Relaxed structures: Ti2VSi2Ge

Films of Ti2VSi2Ge with (010) faces were cut to different thicknesses. Each has the bulk's composition, and bare surfaces. Indices refer to the conventional cell of the ordered crystal (Cmmm). The in-plane lattice was held at the bulk's, and all atoms relaxed.

The (010) surface of Ti2VSi2Ge (Cmmm), 4.3 Å film, relaxed in r2SCAN:
12
Lattice="11.2053 0 0 0 3.5496 0 0 0 15.1402" pbc="T T F"
Ti 1.951 0 6.521
Ti 9.254 0 6.521
Ge 0 1.775 6.487
V 5.603 0 6.638
Si 3.808 1.775 6.611
Si 7.397 1.775 6.611
Si 3.808 0 8.529
Si 7.397 0 8.529
V 5.603 1.775 8.503
Ti 1.951 1.775 8.619
Ti 9.254 1.775 8.619
Ge 0 0 8.653

The (010) surface of Ti2VSi2Ge (Cmmm), 4.3 Å film, relaxed in PBEsol:
12
Lattice="11.1689 0 0 0 3.5254 0 0 0 15.1402" pbc="T T F"
Ti 1.941 0 6.529
Ti 9.228 0 6.529
Ge 0 1.763 6.494
V 5.584 0 6.649
Si 3.794 1.763 6.616
Si 7.375 1.763 6.616
Si 3.794 0 8.525
Si 7.375 0 8.525
V 5.584 1.763 8.492
Ge 0 0 8.647
Ti 1.941 1.763 8.611
Ti 9.228 1.763 8.611

The (010) surface of Ti2VSi2Ge (Cmmm), 4.3 Å film, relaxed in r2SCAN+rVV10:
12
Lattice="11.1899 0 0 0 3.5422 0 0 0 15.1402" pbc="T T F"
Ti 1.948 0 6.521
Ti 9.242 0 6.521
Ge 0 1.771 6.49
V 5.595 0 6.636
Si 3.804 1.771 6.61
Si 7.386 1.771 6.61
Si 3.804 0 8.531
Si 7.386 0 8.531
V 5.595 1.771 8.504
Ge 0 0 8.65
Ti 1.948 1.771 8.62
Ti 9.242 1.771 8.62

The (010) surface of Ti2VSi2Ge (Cmmm), 6.4 Å film, spin-polarized, relaxed in r2SCAN (doubtful):
18
Lattice="11.2053 0 0 0 3.5496 0 0 0 17.2804" pbc="T T F"
Ge 0 1.775 6.363
Ti 1.961 0 6.488
Ti 9.244 0 6.488
V 5.603 0 6.689
Si 3.802 1.775 6.682
Si 7.403 1.775 6.682
Ge 0 0 8.64
Si 3.761 0 8.64
Si 7.444 0 8.64
Ti 1.877 1.775 8.64
V 5.603 1.775 8.64
Ti 9.328 1.775 8.64
V 5.603 0 10.592
Si 3.802 1.775 10.598
Si 7.403 1.775 10.598
Ti 1.961 0 10.792
Ti 9.244 0 10.792
Ge 0 1.775 10.918

The (010) surface of Ti2VSi2Ge (Cmmm), 6.4 Å film, spin-polarized, relaxed in PBEsol:
18
Lattice="11.1689 0 0 0 3.5254 0 0 0 17.2804" pbc="T T F"
Ge 0 1.763 6.401
Ti 1.967 0 6.513
Ti 9.202 0 6.513
V 5.584 0 6.693
Si 3.817 1.763 6.684
Si 7.352 1.763 6.684
Ge 0 0 8.64
Si 3.782 0 8.64
Si 7.387 0 8.64
Ti 1.894 1.763 8.64
V 5.584 1.763 8.64
Ti 9.275 1.763 8.64
V 5.584 0 10.587
Si 3.817 1.763 10.597
Si 7.352 1.763 10.597
Ti 1.967 0 10.767
Ti 9.202 0 10.767
Ge 0 1.763 10.88

The (010) surface of Ti2VSi2Ge (Cmmm), 6.4 Å film, spin-polarized, relaxed in r2SCAN+rVV10 (doubtful):
18
Lattice="11.1899 0 0 0 3.5422 0 0 0 17.2804" pbc="T T F"
Ge 0 1.771 6.367
Ti 1.957 0 6.488
Ti 9.233 0 6.488
V 5.595 0 6.689
Si 3.798 1.771 6.683
Si 7.392 1.771 6.683
Ge 0 0 8.64
Si 3.757 0 8.64
Si 7.433 0 8.64
Ti 1.875 1.771 8.64
V 5.595 1.771 8.64
Ti 9.315 1.771 8.64
V 5.595 0 10.591
Si 3.798 1.771 10.598
Si 7.392 1.771 10.598
Ti 1.957 0 10.792
Ti 9.233 0 10.792
Ge 0 1.771 10.913

The (010) surface of Ti2VSi2Ge (Cmmm), 8.6 Å film, relaxed in r2SCAN:
24
Lattice="11.2053 0 0 0 3.5496 0 0 0 19.4206" pbc="T T F"
Ge 0 1.775 6.292
Ti 2.032 0 6.436
Ti 9.174 0 6.436
Si 3.846 1.775 6.714
Si 7.36 1.775 6.714
V 5.603 0 6.766
Ge 0 0 8.447
Ti 1.879 1.775 8.587
V 5.603 1.775 8.642
Ti 9.327 1.775 8.587
Si 3.785 0 8.743
Si 7.42 0 8.743
Si 3.785 1.775 10.677
Si 7.42 1.775 10.677
Ti 1.879 0 10.833
V 5.603 0 10.779
Ti 9.327 0 10.833
Ge 0 1.775 10.973
Si 3.846 0 12.707
Si 7.36 0 12.707
V 5.603 1.775 12.655
Ti 2.032 1.775 12.984
Ti 9.174 1.775 12.984
Ge 0 0 13.128

The (010) surface of Ti2VSi2Ge (Cmmm), 8.6 Å film, relaxed in PBEsol:
24
Lattice="11.1689 0 0 0 3.5254 0 0 0 19.4206" pbc="T T F"
Ge 0 1.763 6.332
Ti 2.011 0 6.44
Ti 9.158 0 6.44
V 5.584 0 6.723
Si 3.83 1.763 6.689
Si 7.339 1.763 6.689
Ge 0 0 8.498
Ti 1.893 1.763 8.579
V 5.584 1.763 8.597
Ti 9.276 1.763 8.579
Si 3.786 0 8.741
Si 7.383 0 8.741
Si 3.786 1.763 10.68
Si 7.383 1.763 10.68
Ti 1.893 0 10.841
V 5.584 0 10.823
Ti 9.276 0 10.841
Ge 0 1.763 10.922
Si 3.83 0 12.731
Si 7.339 0 12.731
V 5.584 1.763 12.697
Ti 2.011 1.763 12.98
Ti 9.158 1.763 12.98
Ge 0 0 13.088

The (010) surface of Ti2VSi2Ge (Cmmm), 8.6 Å film, relaxed in r2SCAN+rVV10:
24
Lattice="11.1899 0 0 0 3.5422 0 0 0 19.4206" pbc="T T F"
Ge 0 1.771 6.304
Ti 2.024 0 6.439
Ti 9.166 0 6.439
Si 3.84 1.771 6.715
Si 7.35 1.771 6.715
V 5.595 0 6.765
Ge 0 0 8.46
Ti 1.877 1.771 8.59
V 5.595 1.771 8.643
Ti 9.313 1.771 8.59
Si 3.78 0 8.744
Si 7.41 0 8.744
Si 3.78 1.771 10.677
Si 7.41 1.771 10.677
Ti 1.877 0 10.83
V 5.595 0 10.777
Ti 9.313 0 10.83
Ge 0 1.771 10.96
Si 3.84 0 12.705
Si 7.35 0 12.705
V 5.595 1.771 12.656
Ti 2.024 1.771 12.981
Ti 9.166 1.771 12.981
Ge 0 0 13.116

The (010) surface of Ti2VSi2Ge (Cmmm), 10.7 Å film, relaxed in r2SCAN:
30
Lattice="11.2053 0 0 0 3.5496 0 0 0 21.5608" pbc="T T F"
Ge 0 1.775 6.283
Ti 2.013 0 6.375
Ti 9.192 0 6.375
Si 3.839 1.775 6.625
Si 7.367 1.775 6.625
V 5.603 0 6.66
Ge 0 0 8.468
Ti 1.932 1.775 8.531
V 5.603 1.775 8.546
Ti 9.274 1.775 8.531
Si 3.822 0 8.726
Si 7.383 0 8.726
Ti 1.936 0 10.78
V 5.603 0 10.78
Ti 9.269 0 10.78
Ge 0 1.775 10.78
Si 3.831 1.775 10.78
Si 7.375 1.775 10.78
Si 3.822 0 12.835
Si 7.383 0 12.835
Ti 1.932 1.775 13.03
V 5.603 1.775 13.015
Ti 9.274 1.775 13.03
Ge 0 0 13.092
V 5.603 0 14.901
Si 3.839 1.775 14.936
Si 7.367 1.775 14.936
Ti 2.013 0 15.186
Ti 9.192 0 15.186
Ge 0 1.775 15.278

The (010) surface of Ti2VSi2Ge (Cmmm), 10.7 Å film, relaxed in PBEsol:
30
Lattice="11.1689 0 0 0 3.5254 0 0 0 21.5608" pbc="T T F"
Ge 0 1.763 6.326
Ti 1.998 0 6.412
Ti 9.171 0 6.412
Si 3.826 1.763 6.649
Si 7.343 1.763 6.649
V 5.584 0 6.664
Ge 0 0 8.505
Ti 1.929 1.763 8.544
V 5.584 1.763 8.547
Ti 9.24 1.763 8.544
Si 3.813 0 8.733
Si 7.356 0 8.733
Ti 1.929 0 10.78
V 5.584 0 10.78
Ti 9.24 0 10.78
Ge 0 1.763 10.78
Si 3.816 1.763 10.78
Si 7.353 1.763 10.78
Si 3.813 0 12.828
Si 7.356 0 12.828
Ti 1.929 1.763 13.017
V 5.584 1.763 13.014
Ti 9.24 1.763 13.017
Ge 0 0 13.056
V 5.584 0 14.897
Si 3.826 1.763 14.912
Si 7.343 1.763 14.912
Ti 1.998 0 15.149
Ti 9.171 0 15.149
Ge 0 1.763 15.234

The (010) surface of Ti2VSi2Ge (Cmmm), 10.7 Å film, relaxed in r2SCAN+rVV10:
30
Lattice="11.1899 0 0 0 3.5422 0 0 0 21.5608" pbc="T T F"
Ge 0 1.771 6.297
Ti 2.007 0 6.382
Ti 9.183 0 6.382
Si 3.833 1.771 6.634
Si 7.357 1.771 6.634
V 5.595 0 6.665
Ge 0 0 8.482
Ti 1.928 1.771 8.537
Ti 9.262 1.771 8.537
V 5.595 1.771 8.552
Si 3.816 0 8.732
Si 7.374 0 8.732
Ti 1.931 0 10.78
V 5.595 0 10.78
Ti 9.258 0 10.78
Ge 0 1.771 10.78
Si 3.824 1.771 10.78
Si 7.366 1.771 10.78
Si 3.816 0 12.829
Si 7.374 0 12.829
Ti 1.928 1.771 13.023
V 5.595 1.771 13.008
Ti 9.262 1.771 13.023
Ge 0 0 13.079
V 5.595 0 14.896
Si 3.833 1.771 14.927
Si 7.357 1.771 14.927
Ti 2.007 0 15.178
Ti 9.183 0 15.178
Ge 0 1.771 15.263
